Monoclinic Ti2SiN4 from first principles

This crystal was built from Ge2SiN4 (Cc; itself made from Ge3N4 by substitution) by replacing Ge by Ti.

PBEsol: plane-wave DFT (VASP), gave the structure
PET-OMat-S: machine-learned potential, relaxed for itself

Computing times, on virtual CPUs of a shared server
Method | k-points | One run
PBEsol (VASP) | 6×6×6 | 4 min on 4 CPUs
PET-OMat-S | n/a | under 1 s on 1 CPU
One run is the wall time to compute the 14-atom cell from scratch, at fixed geometry with those k-points, plus any analysis of its bands, orbitals and charges, which differs between methods.

The crystal is monoclinic (Cc). Its primitive cell in extended XYZ format, in Å:
14
Lattice="-3.6913 -4.5526 -0.0731 -3.6913 4.5526 -0.0731 3.5815 0 -4.4842" pbc="T T T"
N -0.091 1.961 -2.353
N -1.881 -1.961 -0.111
N -3.738 2.155 -2.364
N -0.365 0.146 -4.421
N -5.529 -2.155 -0.122
N -5.267 -0.075 -2.318
N -2.156 -0.146 -2.179
N -3.476 0.075 -4.56
Si -3.647 0.461 -2.84
Si -5.437 -0.461 -0.598
Ti -0.188 2.01 -4.263
Ti 0.776 -1.009 -3.325
Ti -1.014 1.009 -1.083
Ti -1.979 -2.01 -2.021

Ti has 4 N at 1.84 to 2.00 Å; Si has 4 N at 1.74 to 1.78 Å.

At 0 K, PET-OMat-S finds no imaginary vibration at the zone centre.

Property | PBEsol | PET-OMat-S
Band gap (eV) | 1.33 | n/a
Formation energy (eV/atom) | −1.248 | −1.167
Volume per atom (Å³) | 10.94 | 11.76
Bulk modulus (GPa) | n/a | 121
Harmonic-mean electron mass (m_e) | 1.617 | n/a

In PBEsol the gap is indirect; the valence edge is mainly N p and Ti d; the conduction edge is mainly Ti d. Local-orbital PBE in the program CP2K disagrees on the harmonic-mean electron mass, giving 2.124 m_e.